Pt6FeNi7 (P4/mmm)

Pt6FeNi7 was derived from Mn6FeNi7 (P4/mmm; itself made from NiMn by substitution) by replacing Mn by Pt.

Structure relaxed by PBE in the program VASP. Also run on that structure: r2SCAN (VASP). Relaxed separately: the machine-learned potential PET-OMat-S.

Computing times, on virtual CPUs of a shared server
Method | k-points | One run
PBE (VASP) | 10×10×2 | 29 min on 16 CPUs
r2SCAN (VASP) | 10×10×2 | 51 min on 16 CPUs
PET-OMat-S | n/a | under 1 s on 1 CPU
One run is the wall time to compute the 14-atom cell from scratch, at fixed geometry with those k-points, plus any analysis of its bands, orbitals and charges, which differs between methods.

A machine-learned potential finds that this structure, once disturbed, distorts and gains at least 60 meV per atom. The density of states is a broadened average over interpolated bands, and can be 20% or more from the value at the Fermi level itself. The spins were started parallel, and another order may lie lower.

The crystal is tetragonal (P4/mmm). Its primitive cell in extended XYZ format, in Å:
14
Lattice="-3.1097 0 0 0 -3.1097 0 0 0 18.9976" pbc="T T T"
Pt 0 0 16.382
Pt 0 0 2.615
Pt 0 0 5.392
Pt 0 0 8.133
Pt 0 0 10.864
Pt 0 0 13.606
Fe 0 0 0
Ni -1.555 -1.555 17.782
Ni -1.555 -1.555 1.215
Ni -1.555 -1.555 3.996
Ni -1.555 -1.555 6.761
Ni -1.555 -1.555 9.499
Ni -1.555 -1.555 12.237
Ni -1.555 -1.555 15.002

Method | Formation energy (eV/atom) | Spin moment per atom (μB) | Volume per atom (Å³) | Density of states within 0.4 eV of E_F (states/eV per atom)
PBE | −0.039 | 0.26 | 13.12 | 1.37
PET-OMat-S | −0.040 | n/a | 13.07 | n/a
r2SCAN | n/a | 0.78 | n/a | 0.96

It has no band gap in PBE, and the states at the Fermi level are mainly Ni d and Pt d.

At 0 K, PET-OMat-S finds it unstable against strain.